Relaxed structures: Ni

In pure Ni, one Ni atom in 27 was replaced by Be, Sc or Hf. All runs used one cell of 27 atoms, in which the atoms and the lattice relaxed.

Be substituting for Ni in Ni (Fm-3m), 1 in 27, spin-polarized, relaxed in r2SCAN:
{"group": "Fm-3m", "cell": {"a": 10.402}, "sites": [["Be", "4a", 0, 0, 0], ["Ni", "24e", 0, 0, 0.3328], ["Ni", "32f", 0.167, 0.167, 0.333], ["Ni", "48h", 0, 0.1647, 0.1647]]}

Be substituting for Ni in Ni (Fm-3m), 1 in 27, spin-polarized, relaxed in PBEsol:
{"group": "Fm-3m", "cell": {"a": 10.354}, "sites": [["Be", "4a", 0, 0, 0], ["Ni", "24e", 0, 0, 0.333], ["Ni", "32f", 0.1668, 0.1668, 0.3332], ["Ni", "48h", 0, 0.1648, 0.1648]]}

Sc substituting for Ni in Ni (Fm-3m), 1 in 27, spin-polarized, relaxed in r2SCAN:
{"group": "Fm-3m", "cell": {"a": 10.524}, "sites": [["Ni", "24e", 0, 0, 0.3325], ["Ni", "32f", 0.1667, 0.1667, 0.3333], ["Ni", "48h", 0, 0.1694, 0.1694], ["Sc", "4a", 0, 0, 0]]}

Sc substituting for Ni in Ni (Fm-3m), 1 in 27, spin-polarized, relaxed in PBEsol:
{"group": "Fm-3m", "cell": {"a": 10.471}, "sites": [["Ni", "24e", 0, 0, 0.3323], ["Ni", "32f", 0.1667, 0.1667, 0.3333], ["Ni", "48h", 0, 0.1692, 0.1692], ["Sc", "4a", 0, 0, 0]]}

Hf substituting for Ni in Ni (Fm-3m), 1 in 27, spin-polarized, relaxed in r2SCAN:
{"group": "Fm-3m", "cell": {"a": 10.543}, "sites": [["Hf", "4a", 0, 0, 0], ["Ni", "24e", 0, 0, 0.3331], ["Ni", "32f", 0.1667, 0.1667, 0.3333], ["Ni", "48h", 0, 0.1697, 0.1697]]}

Hf substituting for Ni in Ni (Fm-3m), 1 in 27, spin-polarized, relaxed in PBEsol:
{"group": "Fm-3m", "cell": {"a": 10.493}, "sites": [["Hf", "4a", 0, 0, 0], ["Ni", "24e", 0, 0, 0.3326], ["Ni", "32f", 0.1668, 0.1668, 0.3332], ["Ni", "48h", 0, 0.1696, 0.1696]]}
